Relaxed structures: MgCdS10

In MgCdS10, every Cd atom was replaced by Zn or Hg. Each began in the structure of MgCdS10, and the atoms and the lattice relaxed within its symmetry.

MgZnS10 (C2/m), held on the lattice of MgCdS10, relaxed in PBE+D3(BJ) (VASP):
{"group": "C2/m", "cell": {"a": 9.036, "b": 8.098, "c": 7.625, "beta": 107.79}, "sites": [["Mg", "2c", 0, 0, 0.5], ["S", "4i", 0.0953, 0.5, 0.2916], ["S", "4i", 0.2317, 0.5, 0.109], ["S", "4i", 0.2422, 0.5, 0.5487], ["S", "8j", 0.1046, 0.1921, 0.8105], ["Zn", "2a", 0, 0, 0]]}
